Relaxed structures: Pb5SnZnTe7

In Pb5SnZnTe7, every Te atom was replaced by S or Se. Each began in the structure of Pb5SnZnTe7, and the atoms and the lattice relaxed within its symmetry.

Pb5SnZnTe7 (R3m), unstable to distortion according to a learned potential, relaxed in PBEsol (VASP):
{"group": "R3m", "cell": {"a": 4.465, "c": 76.453}, "sites": [["Pb", "3a", 0, 0, 0.0759], ["Pb", "3a", 0, 0, 0.2106], ["Pb", "3a", 0, 0, 0.3599], ["Pb", "3a", 0, 0, 0.6435], ["Pb", "3a", 0, 0, 0.927], ["Sn", "3a", 0, 0, 0.4958], ["Te", "3a", 0, 0, 0.0018], ["Te", "3a", 0, 0, 0.1392], ["Te", "3a", 0, 0, 0.2854], ["Te", "3a", 0, 0, 0.4349], ["Te", "3a", 0, 0, 0.569], ["Te", "3a", 0, 0, 0.7181], ["Te", "3a", 0, 0, 0.8526], ["Zn", "3a", 0, 0, 0.7864]]}

Pb5SnZnS7 (R3m), unstable to distortion according to a learned potential, relaxed in PBEsol (VASP):
{"group": "R3m", "cell": {"a": 4.067, "c": 69.929}, "sites": [["Pb", "3a", 0, 0, 0.0768], ["Pb", "3a", 0, 0, 0.21], ["Pb", "3a", 0, 0, 0.3602], ["Pb", "3a", 0, 0, 0.6435], ["Pb", "3a", 0, 0, 0.9268], ["S", "3a", 0, 0, 0.0021], ["S", "3a", 0, 0, 0.1383], ["S", "3a", 0, 0, 0.2854], ["S", "3a", 0, 0, 0.4361], ["S", "3a", 0, 0, 0.5687], ["S", "3a", 0, 0, 0.7189], ["S", "3a", 0, 0, 0.8518], ["Sn", "3a", 0, 0, 0.4949], ["Zn", "3a", 0, 0, 0.7865]]}

Pb5SnZnSe7 (R3m), unstable to distortion according to a learned potential, relaxed in PBEsol (VASP):
{"group": "R3m", "cell": {"a": 4.219, "c": 72.338}, "sites": [["Pb", "3a", 0, 0, 0.0764], ["Pb", "3a", 0, 0, 0.2103], ["Pb", "3a", 0, 0, 0.3601], ["Pb", "3a", 0, 0, 0.6435], ["Pb", "3a", 0, 0, 0.9269], ["Se", "3a", 0, 0, 0.002], ["Se", "3a", 0, 0, 0.1385], ["Se", "3a", 0, 0, 0.2854], ["Se", "3a", 0, 0, 0.4356], ["Se", "3a", 0, 0, 0.5688], ["Se", "3a", 0, 0, 0.7185], ["Se", "3a", 0, 0, 0.8521], ["Sn", "3a", 0, 0, 0.4953], ["Zn", "3a", 0, 0, 0.7864]]}
